Relaxed structures: SnPb3Se4

In SnPb3Se4, every Se atom was replaced by S or Te. Each began in the structure of SnPb3Se4, and the atoms and the lattice relaxed within its symmetry.

SnPb3S4 (Pm-3m), held on the lattice of SnPb3Se4, relaxed in PBEsol (GPAW):
{"group": "Pm-3m", "cell": {"a": 6.059}, "sites": [["Pb", "3c", 0, 0.5, 0.5], ["S", "1b", 0.5, 0.5, 0.5], ["S", "3d", 0, 0, 0.5], ["Sn", "1a", 0, 0, 0]]}
